Relaxed structures: Na2CdSnBr6

In Na2CdSnBr6, one Sn atom in 4 was replaced by In, Pb or Bi. All runs used one cell of 40 atoms, in which the atoms and the lattice relaxed.

Na2CdSnBr6 (R3), relaxed in r2SCAN (our DFT code):
{"group": "R3", "cell": {"a": 7.327, "c": 19.867}, "sites": [["Br", "9b", 0.0026, 0.3584, 0.5694], ["Br", "9b", 0.0069, 0.7033, 0.3977], ["Cd", "3a", 0, 0, 0.306], ["Na", "3a", 0, 0, 0.5026], ["Na", "3a", 0, 0, 0.9984], ["Sn", "3a", 0, 0, 0.804]]}

Na2CdSnBr6 (R3), relaxed in SG4 (VASP):
{"group": "R3", "cell": {"a": 7.342, "c": 19.621}, "sites": [["Br", "9b", 0.0041, 0.3672, 0.5683], ["Br", "9b", 0.0143, 0.7103, 0.3971], ["Cd", "3a", 0, 0, 0.3059], ["Na", "3a", 0, 0, 0.0012], ["Na", "3a", 0, 0, 0.5042], ["Sn", "3a", 0, 0, 0.8047]]}

Na2CdSnBr6 (R3), relaxed in r2SCAN+rVV10 (our DFT code):
{"group": "R3", "cell": {"a": 7.256, "c": 19.727}, "sites": [["Br", "9b", 0.0023, 0.3545, 0.5695], ["Br", "9b", 0.0024, 0.6993, 0.3981], ["Cd", "3a", 0, 0, 0.3066], ["Na", "3a", 0, 0, 0.5015], ["Na", "3a", 0, 0, 0.997], ["Sn", "3a", 0, 0, 0.8043]]}

Na2CdSnBr6 (R3), relaxed in PBE0 (our DFT code):
{"group": "R3", "cell": {"a": 7.376, "c": 19.903}, "sites": [["Br", "9b", 0.0033, 0.3621, 0.5694], ["Br", "9b", 0.0113, 0.7076, 0.3974], ["Cd", "3a", 0, 0, 0.3048], ["Na", "3a", 0, 0, 0.0002], ["Na", "3a", 0, 0, 0.5038], ["Sn", "3a", 0, 0, 0.8033]]}

In substituting for Sn in Na2CdSnBr6 (R3), 1 in 4, spin-polarized, relaxed in r2SCAN (our DFT code):
{"group": "R3", "cell": {"a": 14.635, "c": 19.818}, "sites": [["Br", "9b", 0.0012, 0.8219, 0.4309], ["Br", "9b", 0.0021, 0.3227, 0.4295], ["Br", "9b", 0.0028, 0.1518, 0.6019], ["Br", "9b", 0.005, 0.653, 0.603], ["Br", "9b", 0.0139, 0.8497, 0.0998], ["Br", "9b", 0.0157, 0.1856, 0.9354], ["Br", "9b", 0.1681, 0.1563, 0.7635], ["Br", "9b", 0.1747, 0.4889, 0.9348], ["Cd", "3a", 0, 0, 0.6939], ["Cd", "9b", 0.0006, 0.5006, 0.6943], ["In", "3a", 0, 0, 0.1973], ["Na", "3a", 0, 0, 0.0029], ["Na", "3a", 0, 0, 0.4974], ["Na", "9b", 0.0015, 0.5008, 0.0006], ["Na", "9b", 0.1672, 0.832, 0.8305], ["Sn", "9b", 0.1664, 0.3336, 0.5289]]}

In substituting for Sn in Na2CdSnBr6 (R3), 1 in 4, spin-polarized, relaxed in PBEsol (our DFT code):
{"group": "R3", "cell": {"a": 14.603, "c": 19.548}, "sites": [["Br", "9b", 0.0017, 0.8196, 0.4317], ["Br", "9b", 0.0025, 0.3203, 0.4302], ["Br", "9b", 0.005, 0.1516, 0.6026], ["Br", "9b", 0.0073, 0.653, 0.6036], ["Br", "9b", 0.0161, 0.1882, 0.9358], ["Br", "9b", 0.0167, 0.8527, 0.1005], ["Br", "9b", 0.1686, 0.1539, 0.7644], ["Br", "9b", 0.1775, 0.4887, 0.9356], ["Cd", "3a", 0, 0, 0.6939], ["Cd", "9b", 0.0004, 0.5007, 0.6945], ["In", "3a", 0, 0, 0.1967], ["Na", "3a", 0, 0, 0.0006], ["Na", "3a", 0, 0, 0.4961], ["Na", "9b", 0.0017, 0.5008, 0.9983], ["Na", "9b", 0.1671, 0.8317, 0.829], ["Sn", "9b", 0.1664, 0.3338, 0.5284]]}

In substituting for Sn in Na2CdSnBr6 (R3), 1 in 4, spin-polarized, relaxed in r2SCAN+rVV10 (our DFT code):
{"group": "R3", "cell": {"a": 14.495, "c": 19.678}, "sites": [["Br", "9b", 0.0005, 0.1515, 0.6015], ["Br", "9b", 0.0011, 0.8237, 0.4307], ["Br", "9b", 0.0019, 0.3247, 0.4293], ["Br", "9b", 0.0028, 0.6529, 0.6026], ["Br", "9b", 0.0124, 0.848, 0.0998], ["Br", "9b", 0.0161, 0.1835, 0.935], ["Br", "9b", 0.1681, 0.1581, 0.7633], ["Br", "9b", 0.1727, 0.4887, 0.9346], ["Cd", "3a", 0, 0, 0.6934], ["Cd", "9b", 0.0005, 0.5006, 0.6937], ["In", "3a", 0, 0, 0.1969], ["Na", "3a", 0, 0, 0.0042], ["Na", "3a", 0, 0, 0.4984], ["Na", "9b", 0.0016, 0.5007, 0.0019], ["Na", "9b", 0.1671, 0.8319, 0.8315], ["Sn", "9b", 0.1664, 0.3336, 0.5286]]}

In substituting for Sn in Na2CdSnBr6 (R3), 1 in 4, spin-polarized, relaxed in PBE0 (our DFT code):
{"group": "R3", "cell": {"a": 14.736, "c": 19.846}, "sites": [["Br", "9b", 0.0016, 0.8204, 0.4308], ["Br", "9b", 0.0026, 0.3209, 0.4294], ["Br", "9b", 0.0048, 0.1516, 0.6022], ["Br", "9b", 0.0068, 0.6526, 0.6032], ["Br", "9b", 0.0149, 0.8512, 0.0997], ["Br", "9b", 0.016, 0.1881, 0.9357], ["Br", "9b", 0.1685, 0.1547, 0.7637], ["Br", "9b", 0.1764, 0.4887, 0.9349], ["Cd", "3a", 0, 0, 0.6952], ["Cd", "9b", 0.0012, 0.5013, 0.6957], ["In", "3a", 0, 0, 0.1994], ["Na", "3a", 0, 0, 0.0016], ["Na", "3a", 0, 0, 0.4961], ["Na", "9b", 0.0013, 0.501, 0.9987], ["Na", "9b", 0.1675, 0.832, 0.829], ["Sn", "9b", 0.1664, 0.3336, 0.5296]]}

In substituting for Sn in Na2CdSnBr6 (R3), 1 in 4, spin-polarized, relaxed in HSE06 (our DFT code):
{"group": "R3", "cell": {"a": 14.744, "c": 19.858}, "sites": [["Br", "9b", 0.0016, 0.8203, 0.4309], ["Br", "9b", 0.0026, 0.3208, 0.4295], ["Br", "9b", 0.0049, 0.1517, 0.6022], ["Br", "9b", 0.007, 0.6527, 0.6033], ["Br", "9b", 0.015, 0.8513, 0.0998], ["Br", "9b", 0.0158, 0.1881, 0.9357], ["Br", "9b", 0.1686, 0.1546, 0.7638], ["Br", "9b", 0.1766, 0.4888, 0.935], ["Cd", "3a", 0, 0, 0.6951], ["Cd", "9b", 0.0011, 0.5012, 0.6957], ["In", "3a", 0, 0, 0.1992], ["Na", "3a", 0, 0, 0.0015], ["Na", "3a", 0, 0, 0.4961], ["Na", "9b", 0.0013, 0.5009, 0.9986], ["Na", "9b", 0.1675, 0.832, 0.829], ["Sn", "9b", 0.1664, 0.3336, 0.5295]]}

Pb substituting for Sn in Na2CdSnBr6 (R3), 1 in 4, relaxed in r2SCAN (our DFT code):
{"group": "R3", "cell": {"a": 14.669, "c": 19.891}, "sites": [["Br", "9b", 0.0008, 0.822, 0.4302], ["Br", "9b", 0.0013, 0.3224, 0.4311], ["Br", "9b", 0.0035, 0.6514, 0.6021], ["Br", "9b", 0.0038, 0.1519, 0.6024], ["Br", "9b", 0.0099, 0.8445, 0.0961], ["Br", "9b", 0.0135, 0.1837, 0.9356], ["Br", "9b", 0.165, 0.4808, 0.9356], ["Br", "9b", 0.1677, 0.1549, 0.7642], ["Cd", "3a", 0, 0, 0.6939], ["Cd", "9b", 0.0001, 0.4993, 0.694], ["Na", "3a", 0, 0, 0.0009], ["Na", "3a", 0, 0, 0.4973], ["Na", "9b", 0.0014, 0.5006, 0.4975], ["Na", "9b", 0.1667, 0.8322, 0.3356], ["Pb", "3a", 0, 0, 0.1966], ["Sn", "9b", 0, 0.5001, 0.1963]]}

Pb substituting for Sn in Na2CdSnBr6 (R3), 1 in 4, relaxed in PBEsol (our DFT code):
{"group": "R3", "cell": {"a": 14.633, "c": 19.618}, "sites": [["Br", "9b", 0.0013, 0.8195, 0.431], ["Br", "9b", 0.0015, 0.3195, 0.432], ["Br", "9b", 0.0054, 0.651, 0.6025], ["Br", "9b", 0.0061, 0.1517, 0.6029], ["Br", "9b", 0.0116, 0.8466, 0.0965], ["Br", "9b", 0.0138, 0.1864, 0.9363], ["Br", "9b", 0.1673, 0.4809, 0.9361], ["Br", "9b", 0.168, 0.1523, 0.765], ["Cd", "3a", 0, 0, 0.6941], ["Cd", "9b", 0.0003, 0.4997, 0.6943], ["Na", "3a", 0, 0, 0.4959], ["Na", "3a", 0, 0, 0.9988], ["Na", "9b", 0.0016, 0.5004, 0.496], ["Na", "9b", 0.1668, 0.8322, 0.3335], ["Pb", "3a", 0, 0, 0.1965], ["Sn", "9b", 0.0001, 0.5003, 0.1958]]}

Pb substituting for Sn in Na2CdSnBr6 (R3), 1 in 4, relaxed in r2SCAN+rVV10 (our DFT code):
{"group": "R3", "cell": {"a": 14.528, "c": 19.747}, "sites": [["Br", "9b", 0.0006, 0.8237, 0.43], ["Br", "9b", 0.0012, 0.651, 0.6018], ["Br", "9b", 0.0013, 0.3241, 0.4309], ["Br", "9b", 0.0015, 0.1515, 0.6021], ["Br", "9b", 0.008, 0.8426, 0.096], ["Br", "9b", 0.0139, 0.1818, 0.9352], ["Br", "9b", 0.1626, 0.4805, 0.9352], ["Br", "9b", 0.1675, 0.1566, 0.7641], ["Cd", "3a", 0, 0, 0.6934], ["Cd", "9b", 0.0003, 0.4994, 0.6935], ["Na", "3a", 0, 0, 0.0025], ["Na", "3a", 0, 0, 0.4982], ["Na", "9b", 0.0013, 0.5006, 0.4984], ["Na", "9b", 0.1665, 0.8321, 0.3369], ["Pb", "3a", 0, 0, 0.1967], ["Sn", "9b", 0.0001, 0.5002, 0.196]]}

Pb substituting for Sn in Na2CdSnBr6 (R3), 1 in 4, relaxed in PBE0 (our DFT code):
{"group": "R3", "cell": {"a": 14.77, "c": 19.921}, "sites": [["Br", "9b", 0.0013, 0.8205, 0.4302], ["Br", "9b", 0.0018, 0.321, 0.4312], ["Br", "9b", 0.0057, 0.6513, 0.6025], ["Br", "9b", 0.0058, 0.1517, 0.6028], ["Br", "9b", 0.0118, 0.8467, 0.0962], ["Br", "9b", 0.0135, 0.1858, 0.9359], ["Br", "9b", 0.1672, 0.4808, 0.9359], ["Br", "9b", 0.1682, 0.1533, 0.7642], ["Cd", "3a", 0, 0, 0.6952], ["Cd", "9b", 0.166, 0.3336, 0.0287], ["Na", "3a", 0, 0, 0.496], ["Na", "3a", 0, 0, 0.9989], ["Na", "9b", 0.0014, 0.5007, 0.4962], ["Na", "9b", 0.1667, 0.8323, 0.3337], ["Pb", "3a", 0, 0, 0.1971], ["Sn", "9b", 0.1666, 0.8332, 0.5304]]}

Pb substituting for Sn in Na2CdSnBr6 (R3), 1 in 4, relaxed in HSE06 (our DFT code):
{"group": "R3", "cell": {"a": 14.779, "c": 19.932}, "sites": [["Br", "9b", 0.0014, 0.8204, 0.4303], ["Br", "9b", 0.0018, 0.3208, 0.4313], ["Br", "9b", 0.0058, 0.6514, 0.6025], ["Br", "9b", 0.006, 0.1518, 0.6028], ["Br", "9b", 0.0118, 0.8467, 0.0963], ["Br", "9b", 0.0134, 0.1859, 0.936], ["Br", "9b", 0.1674, 0.4809, 0.936], ["Br", "9b", 0.1682, 0.1532, 0.7643], ["Cd", "3a", 0, 0, 0.6951], ["Cd", "9b", 0.166, 0.3336, 0.0286], ["Na", "3a", 0, 0, 0.496], ["Na", "3a", 0, 0, 0.9988], ["Na", "9b", 0.0015, 0.5007, 0.4962], ["Na", "9b", 0.1667, 0.8323, 0.3336], ["Pb", "3a", 0, 0, 0.197], ["Sn", "9b", 0.1666, 0.8332, 0.5303]]}

Bi substituting for Sn in Na2CdSnBr6 (R3), 1 in 4, relaxed in r2SCAN (our DFT code):
{"group": "R3", "cell": {"a": 14.641, "c": 20.09}, "sites": [["Bi", "3a", 0, 0, 0.1909], ["Br", "9b", 0.0009, 0.8213, 0.4316], ["Br", "9b", 0.0025, 0.1518, 0.6024], ["Br", "9b", 0.0029, 0.3222, 0.4314], ["Br", "9b", 0.0045, 0.6528, 0.6022], ["Br", "9b", 0.0087, 0.8479, 0.0976], ["Br", "9b", 0.0137, 0.1878, 0.9364], ["Br", "9b", 0.1674, 0.1561, 0.7634], ["Br", "9b", 0.1753, 0.0173, 0.2687], ["Cd", "3a", 0, 0, 0.6935], ["Cd", "9b", 0.1663, 0.334, 0.027], ["Na", "3a", 0, 0, 0.4987], ["Na", "3a", 0, 0, 0.9951], ["Na", "9b", 0.0027, 0.5003, 0.499], ["Na", "9b", 0.1654, 0.8318, 0.3359], ["Sn", "9b", 0.002, 0.5017, 0.195]]}

Bi substituting for Sn in Na2CdSnBr6 (R3), 1 in 4, relaxed in PBEsol (our DFT code):
{"group": "R3", "cell": {"a": 14.622, "c": 19.805}, "sites": [["Bi", "3a", 0, 0, 0.191], ["Br", "9b", 0.0013, 0.8188, 0.4323], ["Br", "9b", 0.0029, 0.3181, 0.4318], ["Br", "9b", 0.0054, 0.1517, 0.6033], ["Br", "9b", 0.0074, 0.6515, 0.6029], ["Br", "9b", 0.0098, 0.8498, 0.0981], ["Br", "9b", 0.0128, 0.1906, 0.9375], ["Br", "9b", 0.1676, 0.1528, 0.765], ["Br", "9b", 0.1747, 0.0183, 0.2683], ["Cd", "3a", 0, 0, 0.6936], ["Cd", "9b", 0.1668, 0.334, 0.0273], ["Na", "3a", 0, 0, 0.4977], ["Na", "3a", 0, 0, 0.9923], ["Na", "9b", 0.0035, 0.4996, 0.4974], ["Na", "9b", 0.1649, 0.8306, 0.3337], ["Sn", "9b", 0.0018, 0.5017, 0.1944]]}

Bi substituting for Sn in Na2CdSnBr6 (R3), 1 in 4, relaxed in SG4 (VASP):
{"group": "R3", "cell": {"a": 14.692, "c": 19.838}, "sites": [["Bi", "3a", 0, 0, 0.1908], ["Br", "9b", 0.0017, 0.8175, 0.4326], ["Br", "9b", 0.0034, 0.317, 0.4321], ["Br", "9b", 0.0068, 0.152, 0.6032], ["Br", "9b", 0.0092, 0.652, 0.603], ["Br", "9b", 0.0108, 0.8513, 0.0984], ["Br", "9b", 0.0125, 0.1918, 0.9375], ["Br", "9b", 0.1679, 0.1513, 0.7654], ["Br", "9b", 0.1742, 0.0194, 0.2682], ["Cd", "3a", 0, 0, 0.6934], ["Cd", "9b", 0.1667, 0.3341, 0.0275], ["Na", "3a", 0, 0, 0.4971], ["Na", "3a", 0, 0, 0.9917], ["Na", "9b", 0.0039, 0.5, 0.4973], ["Na", "9b", 0.1647, 0.8301, 0.333], ["Sn", "9b", 0.0017, 0.5015, 0.1944]]}

Bi substituting for Sn in Na2CdSnBr6 (R3), 1 in 4, relaxed in r2SCAN+rVV10 (our DFT code):
{"group": "R3", "cell": {"a": 14.486, "c": 19.976}, "sites": [["Bi", "3a", 0, 0, 0.1906], ["Br", "9b", 0.0004, 0.1517, 0.6023], ["Br", "9b", 0.0007, 0.8235, 0.4313], ["Br", "9b", 0.0018, 0.6524, 0.6017], ["Br", "9b", 0.0023, 0.3239, 0.4313], ["Br", "9b", 0.0066, 0.8455, 0.0967], ["Br", "9b", 0.0138, 0.186, 0.936], ["Br", "9b", 0.1673, 0.1582, 0.7633], ["Br", "9b", 0.1732, 0.4911, 0.9355], ["Cd", "3a", 0, 0, 0.6931], ["Cd", "9b", 0.1666, 0.3341, 0.0266], ["Na", "3a", 0, 0, 0.5], ["Na", "3a", 0, 0, 0.9964], ["Na", "9b", 0.002, 0.5, 0.5001], ["Na", "9b", 0.1656, 0.8323, 0.3374], ["Sn", "9b", 0.0019, 0.5017, 0.1947]]}

Bi substituting for Sn in Na2CdSnBr6 (R3), 1 in 4, relaxed in HSE06 (our DFT code):
{"group": "R3", "cell": {"a": 14.752, "c": 20.135}, "sites": [["Bi", "3a", 0, 0, 0.1911], ["Br", "9b", 0.001, 0.819, 0.432], ["Br", "9b", 0.0036, 0.3206, 0.4316], ["Br", "9b", 0.0046, 0.1517, 0.6028], ["Br", "9b", 0.0069, 0.653, 0.6026], ["Br", "9b", 0.0106, 0.8504, 0.0981], ["Br", "9b", 0.0145, 0.1902, 0.9367], ["Br", "9b", 0.1678, 0.1544, 0.7635], ["Br", "9b", 0.1747, 0.0198, 0.2689], ["Cd", "3a", 0, 0, 0.6948], ["Cd", "9b", 0.1661, 0.3339, 0.028], ["Na", "3a", 0, 0, 0.4974], ["Na", "3a", 0, 0, 0.9929], ["Na", "9b", 0.0027, 0.5003, 0.4977], ["Na", "9b", 0.1652, 0.8317, 0.334], ["Sn", "9b", 0.0021, 0.5017, 0.1957]]}
